Relaxed structures: Y3PdNiCuAl3

In Y3PdNiCuAl3, every Al atom was replaced by Si, Ga or In. Each began in the structure of Y3PdNiCuAl3, and the atoms and the lattice relaxed within its symmetry.

Y3PdNiCuAl3 (P-6), relaxed in PBEsol (our DFT code):
{"group": "P-6", "cell": {"a": 7.029, "c": 3.901}, "sites": [["Al", "3k", 0.2316, 0.2311, 0.5], ["Cu", "1f", "2/3", "1/3", 0.5], ["Ni", "1a", 0, 0, 0], ["Pd", "1d", "1/3", "2/3", 0.5], ["Y", "3j", 0.4113, 0.001, 0]]}

Y3PdNiCuAl3 (P-6), relaxed in TM (VASP):
{"group": "P-6", "cell": {"a": 6.966, "c": 4.0}, "sites": [["Al", "3k", 0.2298, 0.2286, 0.5], ["Cu", "1f", "2/3", "1/3", 0.5], ["Ni", "1a", 0, 0, 0], ["Pd", "1d", "1/3", "2/3", 0.5], ["Y", "3j", 0.4104, 0.0016, 0]]}

Y3PdNiCuAl3 (P-6), relaxed in HSE06 (our DFT code):
{"group": "P-6", "cell": {"a": 7.034, "c": 4.024}, "sites": [["Al", "3k", 0.0006, 0.7734, 0.5], ["Cu", "1f", "2/3", "1/3", 0.5], ["Ni", "1a", 0, 0, 0], ["Pd", "1d", "1/3", "2/3", 0.5], ["Y", "3j", 0, 0.4079, 0]]}

Y3PdNiCuSi3 (P-6), relaxed in PBEsol (our DFT code):
{"group": "P-6", "cell": {"a": 6.867, "c": 3.792}, "sites": [["Cu", "1f", "2/3", "1/3", 0.5], ["Ni", "1a", 0, 0, 0], ["Pd", "1d", "1/3", "2/3", 0.5], ["Si", "3k", 0.2313, 0.2313, 0.5], ["Y", "3j", 0.4074, 0.0025, 0]]}

Y3PdNiCuSi3 (P-6), relaxed in TM (VASP):
{"group": "P-6", "cell": {"a": 6.878, "c": 3.802}, "sites": [["Cu", "1f", "2/3", "1/3", 0.5], ["Ni", "1a", 0, 0, 0], ["Pd", "1d", "1/3", "2/3", 0.5], ["Si", "3k", 0.231, 0.2307, 0.5], ["Y", "3j", 0.4075, 0.0029, 0]]}

Y3PdNiCuGa3 (P-6), relaxed in PBEsol (our DFT code):
{"group": "P-6", "cell": {"a": 7.001, "c": 3.847}, "sites": [["Cu", "1f", "2/3", "1/3", 0.5], ["Ga", "3k", 0.2381, 0.2359, 0.5], ["Ni", "1a", 0, 0, 0], ["Pd", "1d", "1/3", "2/3", 0.5], ["Y", "3j", 0.408, 0.0007, 0]]}

Y3PdNiCuGa3 (P-6), relaxed in TM (VASP):
{"group": "P-6", "cell": {"a": 6.946, "c": 3.946}, "sites": [["Cu", "1f", "2/3", "1/3", 0.5], ["Ga", "3k", 0.2334, 0.2316, 0.5], ["Ni", "1a", 0, 0, 0], ["Pd", "1d", "1/3", "2/3", 0.5], ["Y", "3j", 0.4082, 0.0015, 0]]}

Y3PdNiCuIn3 (P-6), relaxed in PBEsol (our DFT code):
{"group": "P-6", "cell": {"a": 7.505, "c": 3.739}, "sites": [["Cu", "1f", "2/3", "1/3", 0.5], ["In", "3k", 0.2534, 0.2497, 0.5], ["Ni", "1a", 0, 0, 0], ["Pd", "1d", "1/3", "2/3", 0.5], ["Y", "3j", 0.0018, 0.4081, 0]]}

Y3PdNiCuIn3 (P-6), relaxed in HSE06 (our DFT code):
{"group": "P-6", "cell": {"a": 7.602, "c": 3.774}, "sites": [["Cu", "1f", "2/3", "1/3", 0.5], ["In", "3k", 0.2512, 0.248, 0.5], ["Ni", "1a", 0, 0, 0], ["Pd", "1d", "1/3", "2/3", 0.5], ["Y", "3j", 0.0032, 0.4102, 0]]}

Y3PdNiCuGa3 (P-6), held on the lattice of Y3PdNiCuAl3, relaxed in r2SCAN (our DFT code):
{"group": "P-6", "cell": {"a": 7.011, "c": 4.019}, "sites": [["Cu", "1f", "2/3", "1/3", 0.5], ["Ga", "3k", 0.232, 0.2292, 0.5], ["Ni", "1a", 0, 0, 0], ["Pd", "1d", "1/3", "2/3", 0.5], ["Y", "3j", 0.4062, 0.0008, 0]]}

Y3PdNiCuGa3 (P-6), held on the lattice of Y3PdNiCuAl3, relaxed in PBEsol (our DFT code):
{"group": "P-6", "cell": {"a": 7.029, "c": 3.901}, "sites": [["Cu", "1f", "2/3", "1/3", 0.5], ["Ga", "3k", 0.2372, 0.2353, 0.5], ["Ni", "1a", 0, 0, 0], ["Pd", "1d", "1/3", "2/3", 0.5], ["Y", "3j", 0.4074, 0.0004, 0]]}
